Relaxed structures: ZrNiSi2

In ZrNiSi2, every Ni atom was replaced by Co, Ru or Pd. Each began in the structure of ZrNiSi2, and the atoms and the lattice relaxed within its symmetry.

ZrRuSi2 (P4/mmm), unstable to distortion according to a learned potential, relaxed in PBE (VASP):
{"group": "P4/mmm", "cell": {"a": 3.998, "c": 3.825}, "sites": [["Ru", "1b", 0, 0, 0.5], ["Si", "2f", 0, 0.5, 0], ["Zr", "1d", 0.5, 0.5, 0.5]]}

ZrPdSi2 (P4/mmm), held on the lattice of ZrNiSi2, relaxed in PBE (VASP):
{"group": "P4/mmm", "cell": {"a": 3.946, "c": 3.753}, "sites": [["Pd", "1b", 0, 0, 0.5], ["Si", "2f", 0, 0.5, 0], ["Zr", "1d", 0.5, 0.5, 0.5]]}
